Relaxed structures: GaP

In GaP, one P atom in 16 was replaced by N, As or Se. All runs used one cell of 32 atoms, in which the atoms and the lattice relaxed.

N substituting for P in GaP (P42/mnm), 1 in 16, relaxed in r2SCAN (VASP):
{"group": "Imm2", "cell": {"a": 9.375, "b": 15.257, "c": 9.226}, "sites": [["Ga", "4c", 0.1605, 0.5, 0.9798], ["Ga", "4c", 0.1746, 0, 0.9964], ["Ga", "4d", 0, 0.1251, 0.6663], ["Ga", "4d", 0, 0.1257, 0.3194], ["Ga", "4d", 0, 0.3767, 0.3311], ["Ga", "4d", 0, 0.3914, 0.7003], ["Ga", "8e", 0.1774, 0.2481, 0.0017], ["N", "2b", 0, 0.5, 0.8253], ["P", "2a", 0, 0, 0.1799], ["P", "2a", 0, 0, 0.8112], ["P", "2b", 0, 0.5, 0.1797], ["P", "4d", 0, 0.2512, 0.8158], ["P", "4d", 0, 0.2529, 0.1845], ["P", "8e", 0.1801, 0.3781, 0.5124], ["P", "8e", 0.1885, 0.1236, 0.4901]]}

N substituting for P in GaP (P42/mnm), 1 in 16, relaxed in PBEsol (VASP):
{"group": "Imm2", "cell": {"a": 9.359, "b": 15.213, "c": 9.206}, "sites": [["Ga", "4c", 0.1604, 0.5, 0.9798], ["Ga", "4c", 0.1749, 0, 0.9961], ["Ga", "4d", 0, 0.1251, 0.6658], ["Ga", "4d", 0, 0.1259, 0.3185], ["Ga", "4d", 0, 0.3766, 0.3315], ["Ga", "4d", 0, 0.3918, 0.7017], ["Ga", "8e", 0.178, 0.248, 0.0015], ["N", "2b", 0, 0.5, 0.8263], ["P", "2a", 0, 0, 0.1791], ["P", "2a", 0, 0, 0.8113], ["P", "2b", 0, 0.5, 0.1799], ["P", "4d", 0, 0.2511, 0.8162], ["P", "4d", 0, 0.2533, 0.1836], ["P", "8e", 0.1793, 0.3781, 0.5133], ["P", "8e", 0.1882, 0.1236, 0.4895]]}

As substituting for P in GaP (P42/mnm), 1 in 16, relaxed in r2SCAN (VASP):
{"group": "Imm2", "cell": {"a": 9.424, "b": 15.466, "c": 9.445}, "sites": [["As", "2b", 0, 0.5, 0.8153], ["Ga", "4c", 0.176, 0, 0.0005], ["Ga", "4c", 0.1789, 0.5, 0.0048], ["Ga", "4d", 0, 0.1248, 0.3252], ["Ga", "4d", 0, 0.125, 0.6776], ["Ga", "4d", 0, 0.3716, 0.6708], ["Ga", "4d", 0, 0.3746, 0.323], ["Ga", "8e", 0.1754, 0.2504, 0.9996], ["P", "2a", 0, 0, 0.1836], ["P", "2a", 0, 0, 0.8178], ["P", "2b", 0, 0.5, 0.1839], ["P", "4d", 0, 0.2494, 0.1828], ["P", "4d", 0, 0.2499, 0.8171], ["P", "8e", 0.1821, 0.1253, 0.5019], ["P", "8e", 0.1838, 0.3744, 0.4975]]}

As substituting for P in GaP (P42/mnm), 1 in 16, relaxed in PBEsol (VASP):
{"group": "Imm2", "cell": {"a": 9.409, "b": 15.424, "c": 9.43}, "sites": [["As", "2b", 0, 0.5, 0.1843], ["Ga", "4c", 0.1764, 0, 0.9994], ["Ga", "4c", 0.1794, 0.5, 0.9952], ["Ga", "4d", 0, 0.1248, 0.675], ["Ga", "4d", 0, 0.1251, 0.3218], ["Ga", "4d", 0, 0.3715, 0.3293], ["Ga", "4d", 0, 0.3746, 0.6776], ["Ga", "8e", 0.1757, 0.2504, 0.0004], ["P", "2a", 0, 0, 0.1814], ["P", "2a", 0, 0, 0.8169], ["P", "2b", 0, 0.5, 0.8168], ["P", "4d", 0, 0.2493, 0.8178], ["P", "4d", 0, 0.25, 0.1822], ["P", "8e", 0.1814, 0.1254, 0.4979], ["P", "8e", 0.1833, 0.3744, 0.5028]]}

Se substituting for P in GaP (P42/mnm), 1 in 16, relaxed in r2SCAN (VASP):
{"group": "Imm2", "cell": {"a": 9.452, "b": 15.461, "c": 9.469}, "sites": [["Ga", "4c", 0.1747, 0, 0.9985], ["Ga", "4c", 0.184, 0.5, 0.0177], ["Ga", "4d", 0, 0.124, 0.3239], ["Ga", "4d", 0, 0.1254, 0.6754], ["Ga", "4d", 0, 0.3673, 0.6658], ["Ga", "4d", 0, 0.3731, 0.3242], ["Ga", "8e", 0.1745, 0.2502, 0.0003], ["P", "2a", 0, 0, 0.1815], ["P", "2a", 0, 0, 0.8155], ["P", "2b", 0, 0.5, 0.1866], ["P", "4d", 0, 0.2491, 0.1823], ["P", "4d", 0, 0.2494, 0.8184], ["P", "8e", 0.1825, 0.1258, 0.5], ["P", "8e", 0.1843, 0.3746, 0.4968], ["Se", "2b", 0, 0.5, 0.8158]]}

Se substituting for P in GaP (P42/mnm), 1 in 16, relaxed in PBEsol (VASP):
{"group": "Imm2", "cell": {"a": 9.438, "b": 15.421, "c": 9.453}, "sites": [["Ga", "4c", 0.175, 0, 0.0018], ["Ga", "4c", 0.1843, 0.5, 0.9825], ["Ga", "4d", 0, 0.124, 0.6765], ["Ga", "4d", 0, 0.1254, 0.3242], ["Ga", "4d", 0, 0.3673, 0.3338], ["Ga", "4d", 0, 0.373, 0.6763], ["Ga", "8e", 0.175, 0.2501, 0.9995], ["P", "2a", 0, 0, 0.1841], ["P", "2a", 0, 0, 0.8193], ["P", "2b", 0, 0.5, 0.8137], ["P", "4d", 0, 0.249, 0.8183], ["P", "4d", 0, 0.2493, 0.1807], ["P", "8e", 0.1818, 0.1259, 0.5], ["P", "8e", 0.1838, 0.3746, 0.5034], ["Se", "2b", 0, 0.5, 0.1832]]}
